Monoclinic Ag2HgSnSeS3 from first principles

This crystal was derived from Ag2HgSnS4 (I-42m) by replacing 25% of the S by Se in an ordered pattern.

Method
We optimised the atoms and lattice with plane-wave r2SCAN, keeping the symmetry. For comparison we relaxed it with the hybrid HSE06 and PBEsol.

Computing times, on virtual CPUs of a shared Intel Xeon server
Method | k-points | One run
r2SCAN | 6×6×6 | 2.7 min on 2 CPUs
PBEsol | 6×6×6 | 3.2 min on 1 CPU
HSE06 | 3×3×3 | 2.9 min on 1 CPU
One run is the wall time to compute the 8-atom cell from scratch, at fixed geometry with those k-points, plus any analysis of its bands, orbitals and charges, which differs between methods. Semilocal runs correct the energies, forces and stresses of HSE06 for a coarse k-mesh, and a single run's time leaves them out.

Spin-orbit coupling is left out of the properties listed below, though the crystal holds Hg. The formation energy's elemental references include the S8 molecule. The HSE06 k-mesh is coarse, which can put its gap about 0.1 eV off.

Structure
The crystal is monoclinic (Cm). Its primitive cell in POSCAR format:
Ag2HgSnSeS3
1.0
6.0354 -2.9425 2.9425
6.0137 2.9206 -2.9206
-6.0245 2.8981 2.8762
Se S Ag Sn Hg
1 3 2 1 1
Direct
0.1355 0.6069 0
0.3839 0.3899 0.5247
0.6279 0.1427 0
0.8592 0.8652 0.4753
0.2595 0.7712 0.5414
0.7181 0.2298 0.4586
0.5075 0.4982 0
0.0084 0.996 0

Stability
At 0 K, r2SCAN finds no imaginary vibration at the zone centre, though the machine-learned potential PET-OMAD-S+D3(BJ) finds a vibration that is very soft or unstable.

Properties
Band gap (eV): r2SCAN gives 0.19, HSE06 gives 0.83, PBEsol gives 0.00
Formation energy (eV/atom): r2SCAN gives −0.316, HSE06 gives −0.326, PBEsol gives −0.237
Volume per atom (Å³): r2SCAN gives 25.49, HSE06 gives 25.71, PBEsol gives 24.69
Harmonic-mean electron mass (m_e): HSE06 gives 0.113
Harmonic-mean hole mass (m_e): HSE06 gives 0.30

The r2SCAN gap is so narrow that the bands may be crossed or inverted.